Orthorhombic Mg2CrSO8 from first principles

This crystal was modelled from MgCrO4 (Cmcm) by replacing 50% of the Cr by Mo in an ordered pattern, then replacing Mo by S.

How was it computed?
Structure relaxed by PBEsol in the program VASP. Also run on that structure: the hybrid HSEsol (VASP). Relaxed separately: local-orbital PBE+U (SIESTA; U = 4 eV on Cr 3d).

Computing times, on virtual CPUs of a shared server
Method | k-points | One run
PBEsol (VASP) | 6×6×4 | not given
PBE+U (SIESTA) | 6×6×4 | 90 s on 4 CPUs
HSEsol (VASP) | 3×3×3 | not given
One run is the wall time to compute the 12-atom cell from scratch, at fixed geometry with those k-points, plus any analysis of its bands, orbitals and charges, which differs between methods.

The properties listed below are for a state with no moment on Cr. The formation energy's elemental references include the S8 molecule.

What does the calculation predict?
Property | PBEsol | HSEsol | PBE+U
Band gap (eV) | 2.54 | 3.79 | 2.73
Formation energy (eV/atom) | −2.137 | n/a | n/a
Volume per atom (Å³) | 11.58 | n/a | 12.17

In PBEsol the gap is nearly direct; the valence edge is mainly O p; the conduction edge is mainly Cr d and O p.

What is known of its stability?
At 0 K, the machine-learned potential CHGNet 0.3.0 finds no imaginary vibration in a supercell of 48 atoms.

Where are the atoms?
data_Mg2CrSO8
_symmetry_space_group_name_H-M 'Amm2'
_symmetry_Int_Tables_number 38
_cell_length_a 6.429
_cell_length_b 5.333
_cell_length_c 8.106
_cell_angle_alpha 90
_cell_angle_beta 90
_cell_angle_gamma 90
loop_
_atom_site_label
_atom_site_fract_x
_atom_site_fract_y
_atom_site_fract_z
O1 0 0.2291 0.4622
O2 0.5 0.2418 0.027
O3 0.1889 0 0.2512
O4 0.2934 0 0.7567
Mg1 0.2481 0 0.0044
S1 0 0 0.3527
Cr1 0.5 0 0.6442

Mg has 6 O at 2.03 to 2.18 Å; Cr has 4 O at 1.61 to 1.67 Å; S has 4 O at 1.47 to 1.51 Å.